Relaxed structures: BaAu2SnSb

One point defect at a time was put into BaAu2SnSb: Sn vacancy; Sb-on-Sn antisite; Sb vacancy. The perfect cell has 25 atoms. Its lattice was held, and the atoms relaxed.

A neutral Sn vacancy in BaAu2SnSb (I-4m2), 25-atom cell, relaxed in r2SCAN:
{"group": "I-4", "cell": {"a": 10.703, "c": 11.731}, "sites": [["Au", "4e", 0, 0, 0.3813], ["Au", "8g", 0.1055, 0.7022, 0.1198], ["Au", "8g", 0.1079, 0.7135, 0.886], ["Ba", "2a", 0, 0, 0], ["Ba", "8g", 0.0984, 0.695, 0.5056], ["Sb", "2c", 0, 0.5, 0.25], ["Sb", "8g", 0.0951, 0.2092, 0.7486], ["Sn", "8g", 0.0913, 0.2002, 0.2524]]}

A neutral Sn vacancy in BaAu2SnSb (I-4m2), 25-atom cell, relaxed in PBEsol:
{"group": "I-4", "cell": {"a": 10.594, "c": 11.598}, "sites": [["Au", "4e", 0, 0, 0.3815], ["Au", "8g", 0.1044, 0.7026, 0.1194], ["Au", "8g", 0.1064, 0.7117, 0.8856], ["Ba", "2a", 0, 0, 0], ["Ba", "8g", 0.0984, 0.6956, 0.5048], ["Sb", "2c", 0, 0.5, 0.25], ["Sb", "8g", 0.0956, 0.2095, 0.7486], ["Sn", "8g", 0.0929, 0.2003, 0.2524]]}

A neutral Sb-on-Sn antisite in BaAu2SnSb (I-4m2), 25-atom cell, relaxed in r2SCAN:
{"group": "I-4", "cell": {"a": 10.703, "c": 11.731}, "sites": [["Au", "4e", 0, 0, 0.3835], ["Au", "8g", 0.1012, 0.6989, 0.1164], ["Au", "8g", 0.1029, 0.7058, 0.8821], ["Ba", "2a", 0, 0, 0], ["Ba", "8g", 0.0998, 0.698, 0.5027], ["Sb", "2c", 0, 0.5, 0.25], ["Sb", "2d", 0, 0.5, 0.75], ["Sb", "8g", 0.0999, 0.1989, 0.7492], ["Sn", "8g", 0.097, 0.2012, 0.2505]]}

A neutral Sb-on-Sn antisite in BaAu2SnSb (I-4m2), 25-atom cell, relaxed in PBEsol:
{"group": "I-4", "cell": {"a": 10.594, "c": 11.598}, "sites": [["Au", "4e", 0, 0, 0.3834], ["Au", "8g", 0.1004, 0.6991, 0.1162], ["Au", "8g", 0.1016, 0.7037, 0.882], ["Ba", "2a", 0, 0, 0], ["Ba", "8g", 0.0999, 0.6986, 0.502], ["Sb", "2c", 0, 0.5, 0.25], ["Sb", "2d", 0, 0.5, 0.75], ["Sb", "8g", 0.1004, 0.1989, 0.7495], ["Sn", "8g", 0.0981, 0.201, 0.2506]]}

A neutral Sb vacancy in BaAu2SnSb (I-4m2), 25-atom cell, relaxed in r2SCAN:
{"group": "I-4", "cell": {"a": 10.703, "c": 11.731}, "sites": [["Au", "4f", 0, 0.5, 0.631], ["Au", "8g", 0.1061, 0.2066, 0.3614], ["Au", "8g", 0.1092, 0.204, 0.1258], ["Ba", "2c", 0, 0.5, 0.25], ["Ba", "8g", 0.0977, 0.1976, 0.7508], ["Sb", "8g", 0.0898, 0.6964, 0.9993], ["Sn", "2a", 0, 0, 0], ["Sn", "8g", 0.0932, 0.7163, 0.4998]]}

A neutral Sb vacancy in BaAu2SnSb (I-4m2), 25-atom cell, relaxed in PBEsol:
{"group": "I-4", "cell": {"a": 10.594, "c": 11.598}, "sites": [["Au", "4f", 0, 0.5, 0.6312], ["Au", "8g", 0.1052, 0.2077, 0.3613], ["Au", "8g", 0.1078, 0.2033, 0.1265], ["Ba", "2c", 0, 0.5, 0.25], ["Ba", "8g", 0.0979, 0.1976, 0.7507], ["Sb", "8g", 0.0915, 0.6967, 0.9993], ["Sn", "2a", 0, 0, 0], ["Sn", "8g", 0.0941, 0.716, 0.5005]]}
